Magnetic moments of TbFe8Al4 (I4/mmm)

The starting structure is Materials Project mp-1208363.

VASP relaxed the atoms and the lattice in PBE, with PBE PAW potentials (Al, Fe_pv, Tb_3), a 520 eV cutoff, Gaussian smearing of 0.1 eV and 6×6×6 k-points along the computed cell's own vectors. The spins are collinear and spin–orbit coupling is left out, so no moment has an orbital part. An atom's moment is the part within a sphere round it, so the atoms' moments needn't add up to the cell's. In a test, such moments on V to Ni lay typically 0.2 to 0.4 μB from measured ordered moments. In a test, a search of spin orders like the one below ended with antiparallel spins for three in four known antiferromagnets, and with parallel ones for seven in eight ferromagnets.

Computing times, on virtual CPUs of a shared Intel Xeon server
Method | k-points | Work | Runs | Total CPU time
PBE (VASP) | 6×6×6 | 1 cell of 13 atoms, relaxed | 5 | 9.2 h
A total includes any relaxation, mostly from another method's geometry, and further runs for band edges, spin states, other properties or references, whose cells and meshes can differ.

The 4f electrons of Tb are frozen in the core, as in Tb³⁺, so no computed moment includes theirs. By Hund's rules the free ion has 9 μB, from spin and orbit together, and a crystal's field can lower that. The PBE formation energy is against the pure elements, each relaxed by the same method, and has no fitted corrections. In a test on known compounds, such values lay typically 0.05 eV per atom from measured enthalpies, and over 0.18 in one case of ten. It doesn't show whether the crystal is stable against other compounds.

Net spin moment of the 13-atom cell, without the 4f electrons of Tb: PBE gives 15.38 μB
Formation energy: PBE gives −0.226 eV/atom
Volume: PBE gives 13.71 Å³ per atom

In PBE the state given has parallel spins, and no gap or one of under 0.1 eV. Its spins started with sizes of 3 μB on Fe. The crystal was first relaxed from a start with parallel spins, and two other patterns of signs were then tried at that geometry. The first state is the one given. The nearest other had antiparallel spins that cancel, and lay 44 meV per atom of Fe above it. An order that wasn't tried may lie lower. The relaxation kept the symmetry of the atoms and their starting spins. Any distortions of under 0.02 Å were then averaged out.

The crystal is tetragonal (I4/mmm). Its 13-atom cell in POSCAR format:
TbFe8Al4
1.0
-4.2484 4.2484 2.4695
4.2484 -4.2484 2.4695
4.2484 4.2484 -2.4695
Al Fe Tb
4 8 1
Direct
0 0.3455 0.3455
0 0.6545 0.6545
0.3455 0 0.3455
0.6545 0 0.6545
0.5 0.2689 0.7689
0.5 0.7311 0.2311
0.2689 0.5 0.7689
0.7311 0.5 0.2311
0.5 0.5 0.5
0 0 0.5
0.5 0 0
0 0.5 0
0 0 0

Spin moments in μB, without the 4f electrons of Tb, in the same order of atoms:
PBE: −0.06 −0.06 −0.06 −0.06 2.20 2.20 2.20 2.20 1.91 1.91 1.91 1.91 −0.29